Relaxed structures: CuGaAl

Films of CuGaAl with (100) faces were cut to different thicknesses. Each has the bulk's composition, and bare surfaces. Indices refer to the conventional cell of the ordered crystal (P4/nmm). On the cubic axes of the simpler crystal in which Al and Ga aren't told apart, (100) is of the type {110}. The in-plane lattice was held at the bulk's, and all atoms relaxed.

The (100) surface of CuGaAl (P4/nmm), 4.1 Å film, relaxed in r2SCAN:
6
Lattice="4.0746 0 0 0 5.678 0 0 0 15.0348" pbc="T T F"
Ga 2.037 0.013 6.515
Cu 0 4.261 6.461
Al 2.037 2.826 6.566
Al 0 2.852 8.469
Ga 0 5.665 8.519
Cu 2.037 1.417 8.574

The (100) surface of CuGaAl (P4/nmm), 4.1 Å film, relaxed in PBEsol:
6
Lattice="4.0696 0 0 0 5.6654 0 0 0 15.0348" pbc="T T F"
Ga 2.035 0.008 6.517
Cu 0 4.252 6.461
Al 2.035 2.82 6.56
Al 0 2.845 8.475
Ga 0 5.657 8.518
Cu 2.035 1.413 8.574

The (100) surface of CuGaAl (P4/nmm), 4.1 Å film, relaxed in r2SCAN+D3(BJ):
6
Lattice="4.0494 0 0 0 5.6455 0 0 0 15.0348" pbc="T T F"
Ga 2.025 0.021 6.511
Cu 0 4.237 6.453
Al 2.025 2.799 6.559
Al 0 2.846 8.475
Ga 0 5.625 8.524
Cu 2.025 1.408 8.582

The (100) surface of CuGaAl (P4/nmm), 16.3 Å film, relaxed in r2SCAN:
24
Lattice="4.0746 0 0 0 5.678 0 0 0 27.2437" pbc="T T F"
Ga 2.037 0.035 6.472
Al 2.037 2.829 6.531
Cu 0 4.264 6.51
Ga 0 0.015 8.526
Al 0 2.848 8.53
Cu 2.037 1.436 8.572
Al 2.037 2.864 10.582
Cu 0 4.252 10.574
Ga 2.037 5.657 10.579
Ga 0 0.009 12.626
Cu 2.037 1.437 12.597
Al 0 2.838 12.61
Al 2.037 2.84 14.634
Cu 0 4.241 14.646
Ga 2.037 5.669 14.617
Ga 0 0.021 16.665
Cu 2.037 1.425 16.67
Al 0 2.813 16.661
Al 2.037 2.83 18.713
Cu 0 4.242 18.672
Ga 2.037 5.663 18.718
Cu 2.037 1.414 20.733
Al 0 2.849 20.713
Ga 0 5.643 20.772

The (100) surface of CuGaAl (P4/nmm), 16.3 Å film, relaxed in PBEsol:
24
Lattice="4.0696 0 0 0 5.6654 0 0 0 27.2437" pbc="T T F"
Ga 2.035 0.031 6.473
Al 2.035 2.823 6.529
Cu 0 4.254 6.509
Ga 0 0.009 8.529
Al 0 2.844 8.534
Cu 2.035 1.43 8.573
Al 2.035 2.855 10.583
Cu 0 4.244 10.577
Ga 2.035 5.646 10.581
Ga 0 0.008 12.624
Cu 2.035 1.431 12.6
Al 0 2.832 12.61
Al 2.035 2.833 14.634
Cu 0 4.234 14.644
Ga 2.035 5.658 14.62
Ga 0 0.019 16.663
Cu 2.035 1.421 16.667
Al 0 2.81 16.661
Al 2.035 2.822 18.709
Cu 0 4.236 18.67
Ga 2.035 5.656 18.714
Cu 2.035 1.411 20.735
Al 0 2.842 20.714
Ga 0 5.635 20.771

The (100) surface of CuGaAl (P4/nmm), 16.3 Å film, relaxed in r2SCAN+D3(BJ):
24
Lattice="4.0494 0 0 0 5.6455 0 0 0 27.2437" pbc="T T F"
Ga 2.025 0.04 6.498
Cu 0 4.24 6.535
Al 2.025 2.806 6.553
Ga 0 0.012 8.552
Cu 2.025 1.427 8.598
Al 0 2.834 8.554
Al 2.025 2.846 10.599
Cu 0 4.228 10.59
Ga 2.025 5.627 10.597
Ga 0 0.008 12.63
Cu 2.025 1.429 12.604
Al 0 2.823 12.616
Al 2.025 2.823 14.628
Cu 0 4.217 14.64
Ga 2.025 5.637 14.614
Ga 0 0.019 16.647
Al 0 2.8 16.645
Cu 2.025 1.417 16.653
Cu 0 4.219 18.646
Al 2.025 2.811 18.689
Ga 2.025 5.634 18.692
Cu 2.025 1.405 20.708
Al 0 2.84 20.691
Ga 0 5.606 20.746

The (100) surface of CuGaAl (P4/nmm), 22.4 Å film, relaxed in r2SCAN:
33
Lattice="4.0746 0 0 0 5.678 0 0 0 33.3481" pbc="T T F"
Ga 2.037 0.027 6.468
Al 2.037 2.815 6.528
Cu 0 4.249 6.499
Ga 0 0 8.517
Al 0 2.842 8.525
Cu 2.037 1.428 8.575
Al 2.037 2.855 10.59
Cu 0 4.244 10.568
Ga 2.037 5.658 10.591
Cu 2.037 1.435 12.614
Al 0 2.843 12.612
Ga 0 5.677 12.621
Al 2.037 2.849 14.646
Cu 0 4.242 14.643
Ga 2.037 5.665 14.645
Ga 0 0.005 16.674
Cu 2.037 1.435 16.674
Al 0 2.837 16.674
Al 2.037 2.849 18.702
Cu 0 4.242 18.705
Ga 2.037 5.665 18.703
Cu 2.037 1.435 20.734
Al 0 2.843 20.736
Ga 0 5.677 20.728
Al 2.037 2.855 22.758
Cu 0 4.244 22.78
Ga 2.037 5.658 22.757
Ga 0 0 24.831
Cu 2.037 1.428 24.773
Al 0 2.842 24.823
Al 2.037 2.815 26.82
Cu 0 4.249 26.849
Ga 2.037 0.027 26.88

The (100) surface of CuGaAl (P4/nmm), 22.4 Å film, relaxed in PBEsol:
33
Lattice="4.0696 0 0 0 5.6654 0 0 0 33.3481" pbc="T T F"
Ga 2.035 0.023 6.472
Al 2.035 2.809 6.527
Cu 0 4.241 6.501
Al 0 2.838 8.532
Ga 0 5.662 8.524
Cu 2.035 1.422 8.578
Al 2.035 2.846 10.593
Cu 0 4.237 10.573
Ga 2.035 5.649 10.594
Ga 0 0 12.622
Cu 2.035 1.43 12.617
Al 0 2.836 12.615
Al 2.035 2.842 14.648
Cu 0 4.235 14.644
Ga 2.035 5.653 14.647
Ga 0 0.006 16.674
Cu 2.035 1.431 16.674
Al 0 2.83 16.674
Al 2.035 2.842 18.7
Cu 0 4.235 18.704
Ga 2.035 5.653 18.701
Ga 0 0 20.726
Cu 2.035 1.43 20.731
Al 0 2.836 20.733
Al 2.035 2.846 22.756
Cu 0 4.237 22.775
Ga 2.035 5.649 22.754
Cu 2.035 1.422 24.77
Al 0 2.838 24.816
Ga 0 5.662 24.825
Al 2.035 2.809 26.821
Cu 0 4.241 26.847
Ga 2.035 0.023 26.877

The (100) surface of CuGaAl (P4/nmm), 22.4 Å film, relaxed in r2SCAN+D3(BJ):
33
Lattice="4.0494 0 0 0 5.6455 0 0 0 33.3481" pbc="T T F"
Ga 2.025 0.032 6.509
Cu 0 4.225 6.54
Al 2.025 2.789 6.565
Cu 2.025 1.418 8.619
Al 0 2.827 8.566
Ga 0 5.642 8.559
Al 2.025 2.836 10.623
Cu 0 4.221 10.601
Ga 2.025 5.628 10.627
Cu 2.025 1.427 12.638
Al 0 2.828 12.635
Ga 0 5.644 12.643
Al 2.025 2.832 14.657
Cu 0 4.219 14.655
Ga 2.025 5.635 14.657
Ga 0 0.003 16.674
Cu 2.025 1.427 16.674
Al 0 2.823 16.674
Al 2.025 2.832 18.691
Cu 0 4.219 18.693
Ga 2.025 5.635 18.691
Cu 2.025 1.427 20.71
Al 0 2.828 20.713
Ga 0 5.644 20.705
Al 2.025 2.836 22.725
Cu 0 4.221 22.747
Ga 2.025 5.628 22.722
Cu 2.025 1.418 24.729
Al 0 2.827 24.783
Ga 0 5.642 24.789
Ga 2.025 0.032 26.839
Al 2.025 2.789 26.783
Cu 0 4.225 26.808
